WTaFe2 (Fm-3m)

This crystal was modelled from TiTaFe2 (Fm-3m) by replacing Ti by W.

Method
The geometry is from PBEsol (VASP, 450 eV cutoff) under symmetry constraints. Values from the machine-learned potential SevenNet-l3i5 and r2SCAN (VASP) follow a separate relaxation.

Computing times, on virtual CPUs of a shared server
Method | k-points | One run
PBEsol (VASP) | 11×11×11 | 71 s on 1 CPU
r2SCAN (VASP) | 11×11×11 | 2.6 min on 2 CPUs
SevenNet-l3i5 | n/a | under 1 s on 1 CPU
One run is the wall time to compute the 4-atom cell from scratch, at fixed geometry with those k-points, plus any analysis of its bands, orbitals and charges, which differs between methods.

The density of states is a broadened average over interpolated bands, and can be 20% or more from the value at the Fermi level itself. The Fermi velocity is from interpolated bands, which at times puts it 10 to 20% too low. Bulk WTaFe2 was computed with parallel spins. At its relaxed geometry under PBEsol, the lower of two antiparallel starts ends about 45 meV per magnetic atom higher, and no other order was tried.

Structure
data_WTaFe2
_symmetry_space_group_name_H-M 'Fm-3m'
_symmetry_Int_Tables_number 225
_cell_length_a 6.003
_cell_length_b 6.003
_cell_length_c 6.003
_cell_angle_alpha 90
_cell_angle_beta 90
_cell_angle_gamma 90
loop_
_atom_site_label
_atom_site_fract_x
_atom_site_fract_y
_atom_site_fract_z
W1 0 0 0
Fe1 0.25 0.25 0.25
Ta1 0 0 0.5

Stability
At 0 K, PBEsol finds no imaginary vibration at the zone centre.

Properties
Property | PBEsol | SevenNet-l3i5 | r2SCAN
Formation energy (eV/atom) | 0.000 | −0.161 | n/a
Spin moment per atom (μB) | 0.67 | n/a | 0.75
Volume per atom (Å³) | 13.52 | 13.99 | 13.98
Bulk modulus (GPa) | 261 | 224 | 228
Density of states at E_F (states/eV per atom) | 0.88 | n/a | 0.80
Shear modulus (GPa) | 60 | 28 | 75
Debye temperature from elasticity (K) | 287 | 198 | 320
Highest phonon at Γ (cm⁻¹) | 209 | 134 | n/a
Mean Fermi velocity (10⁵ m/s) | 3.1 | n/a | 2.8

It has no band gap in PBEsol, and the states at the Fermi level are mainly Fe d and W d.